Relaxed structures: PtNi3Al4

Biaxial strain was applied to PtNi3Al4 in the (001) plane. Positive strain is tensile. The atoms and the rest of the lattice relaxed, so that the only stress is the imposed one.

PtNi3Al4 (P4/mmm), relaxed in PBE (VASP):
{"group": "P4/mmm", "cell": {"a": 2.913, "c": 12.036}, "sites": [["Al", "2g", 0, 0, 0.1416], ["Al", "2g", 0, 0, 0.3801], ["Ni", "1d", 0.5, 0.5, 0.5], ["Ni", "2h", 0.5, 0.5, 0.2608], ["Pt", "1c", 0.5, 0.5, 0]]}

PtNi3Al4 (P4/mmm), +0.8% biaxial strain in the (001) plane, relaxed in PBE (VASP):
{"group": "P4/mmm", "cell": {"a": 2.937, "c": 11.88}, "sites": [["Al", "2g", 0, 0, 0.1408], ["Al", "2g", 0, 0, 0.3798], ["Ni", "1d", 0.5, 0.5, 0.5], ["Ni", "2h", 0.5, 0.5, 0.2602], ["Pt", "1c", 0.5, 0.5, 0]]}

PtNi3Al4 (P4/mmm), +1.6% biaxial strain in the (001) plane, relaxed in PBE (VASP):
{"group": "P4/mmm", "cell": {"a": 2.96, "c": 11.722}, "sites": [["Al", "2g", 0, 0, 0.14], ["Al", "2g", 0, 0, 0.3796], ["Ni", "1d", 0.5, 0.5, 0.5], ["Ni", "2h", 0.5, 0.5, 0.2595], ["Pt", "1c", 0.5, 0.5, 0]]}

PtNi3Al4 (P4/mmm), +2.4% biaxial strain in the (001) plane, relaxed in PBE (VASP):
{"group": "P4/mmm", "cell": {"a": 2.983, "c": 11.58}, "sites": [["Al", "2g", 0, 0, 0.1391], ["Al", "2g", 0, 0, 0.3793], ["Ni", "1d", 0.5, 0.5, 0.5], ["Ni", "2h", 0.5, 0.5, 0.2586], ["Pt", "1c", 0.5, 0.5, 0]]}

PtNi3Al4 (P4/mmm), +2.4% biaxial strain in the (001) plane, other dimensions held, relaxed in PBE (VASP):
{"group": "P4/mmm", "cell": {"a": 2.983, "c": 12.035}, "sites": [["Al", "2g", 0, 0, 0.1397], ["Al", "2g", 0, 0, 0.3795], ["Ni", "1d", 0.5, 0.5, 0.5], ["Ni", "2h", 0.5, 0.5, 0.2597], ["Pt", "1c", 0.5, 0.5, 0]]}
